Relaxed structures: Mg14InSn

In Mg14InSn, one Mg atom in 28 (site 2 of 5) was replaced by Ga, Ag or Cd. All runs used one cell of 32 atoms, in which the atoms and the lattice relaxed.

Mg14InSn (P4/mmm), relaxed in GAM (VASP):
{"group": "P4/mmm", "cell": {"a": 6.333, "c": 8.929}, "sites": [["In", "1b", 0, 0, 0.5], ["Mg", "1a", 0, 0, 0], ["Mg", "1c", 0.5, 0.5, 0], ["Mg", "2e", 0, 0.5, 0.5], ["Mg", "2f", 0, 0.5, 0], ["Mg", "8r", 0.2499, 0.2499, 0.2477], ["Sn", "1d", 0.5, 0.5, 0.5]]}

Mg14InSn (P4/mmm), relaxed in HSE06 (our DFT code):
{"group": "P4/mmm", "cell": {"a": 6.38, "c": 8.982}, "sites": [["In", "1b", 0, 0, 0.5], ["Mg", "1a", 0, 0, 0], ["Mg", "1c", 0.5, 0.5, 0], ["Mg", "2e", 0, 0.5, 0.5], ["Mg", "2f", 0, 0.5, 0], ["Mg", "8r", 0.25, 0.25, 0.2534], ["Sn", "1d", 0.5, 0.5, 0.5]]}

Ga substituting for Mg (site 2 of 5) in Mg14InSn (P4/mmm), 1 in 28, relaxed in r2SCAN (our DFT code):
{"group": "I4/mmm", "cell": {"a": 8.923, "c": 17.866}, "sites": [["Ga", "2b", 0, 0, 0.5], ["In", "4d", 0, 0.5, 0.25], ["Mg", "2a", 0, 0, 0], ["Mg", "4c", 0, 0.5, 0], ["Mg", "8f", 0.25, 0.25, 0.25], ["Mg", "8h", 0.2461, 0.2461, 0.5], ["Mg", "16n", 0, 0.2464, 0.3755], ["Mg", "16n", 0, 0.251, 0.126], ["Sn", "4e", 0, 0, 0.2508]]}

Ga substituting for Mg (site 2 of 5) in Mg14InSn (P4/mmm), 1 in 28, relaxed in PBEsol (our DFT code):
{"group": "I4/mmm", "cell": {"a": 8.912, "c": 17.825}, "sites": [["Ga", "2b", 0, 0, 0.5], ["In", "4d", 0, 0.5, 0.25], ["Mg", "2a", 0, 0, 0], ["Mg", "4c", 0, 0.5, 0], ["Mg", "8f", 0.25, 0.25, 0.25], ["Mg", "8h", 0.2462, 0.2462, 0.5], ["Mg", "16n", 0, 0.2464, 0.3755], ["Mg", "16n", 0, 0.2509, 0.1258], ["Sn", "4e", 0, 0, 0.2506]]}

Ga substituting for Mg (site 2 of 5) in Mg14InSn (P4/mmm), 1 in 28, relaxed in GAM (VASP):
{"group": "I4/mmm", "cell": {"a": 8.925, "c": 17.808}, "sites": [["Ga", "2b", 0, 0, 0.5], ["In", "4d", 0, 0.5, 0.25], ["Mg", "2a", 0, 0, 0], ["Mg", "4c", 0, 0.5, 0], ["Mg", "8f", 0.25, 0.25, 0.25], ["Mg", "8h", 0.2478, 0.2478, 0.5], ["Mg", "16n", 0, 0.2479, 0.3774], ["Mg", "16n", 0, 0.25, 0.1235], ["Sn", "4e", 0, 0, 0.251]]}

Ga substituting for Mg (site 2 of 5) in Mg14InSn (P4/mmm), 1 in 28, relaxed in HSE06 (our DFT code):
{"group": "I4/mmm", "cell": {"a": 8.971, "c": 17.921}, "sites": [["Ga", "2b", 0, 0, 0.5], ["In", "4d", 0, 0.5, 0.25], ["Mg", "2a", 0, 0, 0], ["Mg", "4c", 0, 0.5, 0], ["Mg", "8f", 0.25, 0.25, 0.25], ["Mg", "8h", 0.2466, 0.2466, 0.5], ["Mg", "16n", 0, 0.2463, 0.3754], ["Mg", "16n", 0, 0.2504, 0.1262], ["Sn", "4e", 0, 0, 0.2514]]}

Ag substituting for Mg (site 2 of 5) in Mg14InSn (P4/mmm), 1 in 28, relaxed in r2SCAN (our DFT code):
{"group": "I4/mmm", "cell": {"a": 8.908, "c": 17.881}, "sites": [["Ag", "2b", 0, 0, 0.5], ["In", "4d", 0, 0.5, 0.25], ["Mg", "2a", 0, 0, 0], ["Mg", "4c", 0, 0.5, 0], ["Mg", "8f", 0.25, 0.25, 0.25], ["Mg", "8h", 0.2426, 0.2426, 0.5], ["Mg", "16n", 0, 0.2451, 0.3747], ["Mg", "16n", 0, 0.2523, 0.1249], ["Sn", "4e", 0, 0, 0.2468]]}

Ag substituting for Mg (site 2 of 5) in Mg14InSn (P4/mmm), 1 in 28, relaxed in PBEsol (our DFT code):
{"group": "I4/mmm", "cell": {"a": 8.899, "c": 17.816}, "sites": [["Ag", "2b", 0, 0, 0.5], ["In", "4d", 0, 0.5, 0.25], ["Mg", "2a", 0, 0, 0], ["Mg", "4c", 0, 0.5, 0], ["Mg", "8f", 0.25, 0.25, 0.25], ["Mg", "8h", 0.2424, 0.2424, 0.5], ["Mg", "16n", 0, 0.2446, 0.3751], ["Mg", "16n", 0, 0.2525, 0.1248], ["Sn", "4e", 0, 0, 0.2469]]}

Ag substituting for Mg (site 2 of 5) in Mg14InSn (P4/mmm), 1 in 28, relaxed in GAM (VASP):
{"group": "I4/mmm", "cell": {"a": 8.921, "c": 17.85}, "sites": [["Ag", "2b", 0, 0, 0.5], ["In", "4d", 0, 0.5, 0.25], ["Mg", "2a", 0, 0, 0], ["Mg", "4c", 0, 0.5, 0], ["Mg", "8f", 0.25, 0.25, 0.25], ["Mg", "8h", 0.247, 0.247, 0.5], ["Mg", "16n", 0, 0.2478, 0.3764], ["Mg", "16n", 0, 0.2512, 0.1232], ["Sn", "4e", 0, 0, 0.2489]]}

Ag substituting for Mg (site 2 of 5) in Mg14InSn (P4/mmm), 1 in 28, relaxed in HSE06 (our DFT code):
{"group": "I4/mmm", "cell": {"a": 8.959, "c": 17.942}, "sites": [["Ag", "2b", 0, 0, 0.5], ["In", "4d", 0, 0.5, 0.25], ["Mg", "2a", 0, 0, 0], ["Mg", "4c", 0, 0.5, 0], ["Mg", "8f", 0.25, 0.25, 0.25], ["Mg", "8h", 0.2431, 0.2431, 0.5], ["Mg", "16n", 0, 0.2453, 0.3743], ["Mg", "16n", 0, 0.2521, 0.1251], ["Sn", "4e", 0, 0, 0.2467]]}

Cd substituting for Mg (site 2 of 5) in Mg14InSn (P4/mmm), 1 in 28, relaxed in r2SCAN (our DFT code):
{"group": "I4/mmm", "cell": {"a": 8.952, "c": 17.884}, "sites": [["Cd", "2b", 0, 0, 0.5], ["In", "4d", 0, 0.5, 0.25], ["Mg", "2a", 0, 0, 0], ["Mg", "4c", 0, 0.5, 0], ["Mg", "8f", 0.25, 0.25, 0.25], ["Mg", "8h", 0.2476, 0.2476, 0.5], ["Mg", "16n", 0, 0.2482, 0.3739], ["Mg", "16n", 0, 0.2512, 0.1258], ["Sn", "4e", 0, 0, 0.2486]]}

Cd substituting for Mg (site 2 of 5) in Mg14InSn (P4/mmm), 1 in 28, relaxed in PBEsol (our DFT code):
{"group": "I4/mmm", "cell": {"a": 8.946, "c": 17.808}, "sites": [["Cd", "2b", 0, 0, 0.5], ["In", "4d", 0, 0.5, 0.25], ["Mg", "2a", 0, 0, 0], ["Mg", "4c", 0, 0.5, 0], ["Mg", "8f", 0.25, 0.25, 0.25], ["Mg", "8h", 0.2474, 0.2474, 0.5], ["Mg", "16n", 0, 0.2479, 0.3742], ["Mg", "16n", 0, 0.2514, 0.1256], ["Sn", "4e", 0, 0, 0.2485]]}

Cd substituting for Mg (site 2 of 5) in Mg14InSn (P4/mmm), 1 in 28, relaxed in GAM (VASP):
{"group": "I4/mmm", "cell": {"a": 8.957, "c": 17.852}, "sites": [["Cd", "2b", 0, 0, 0.5], ["In", "4d", 0, 0.5, 0.25], ["Mg", "2a", 0, 0, 0], ["Mg", "4c", 0, 0.5, 0], ["Mg", "8f", 0.25, 0.25, 0.25], ["Mg", "8h", 0.2495, 0.2495, 0], ["Mg", "16n", 0, 0.2503, 0.1237], ["Mg", "16n", 0, 0.2506, 0.3759], ["Sn", "4e", 0, 0, 0.2499]]}

Cd substituting for Mg (site 2 of 5) in Mg14InSn (P4/mmm), 1 in 28, relaxed in HSE06 (our DFT code):
{"group": "I4/mmm", "cell": {"a": 9.005, "c": 17.934}, "sites": [["Cd", "2b", 0, 0, 0.5], ["In", "4d", 0, 0.5, 0.25], ["Mg", "2a", 0, 0, 0], ["Mg", "4c", 0, 0.5, 0], ["Mg", "8f", 0.25, 0.25, 0.25], ["Mg", "8h", 0.2482, 0.2482, 0.5], ["Mg", "16n", 0, 0.2484, 0.3737], ["Mg", "16n", 0, 0.2508, 0.126], ["Sn", "4e", 0, 0, 0.249]]}
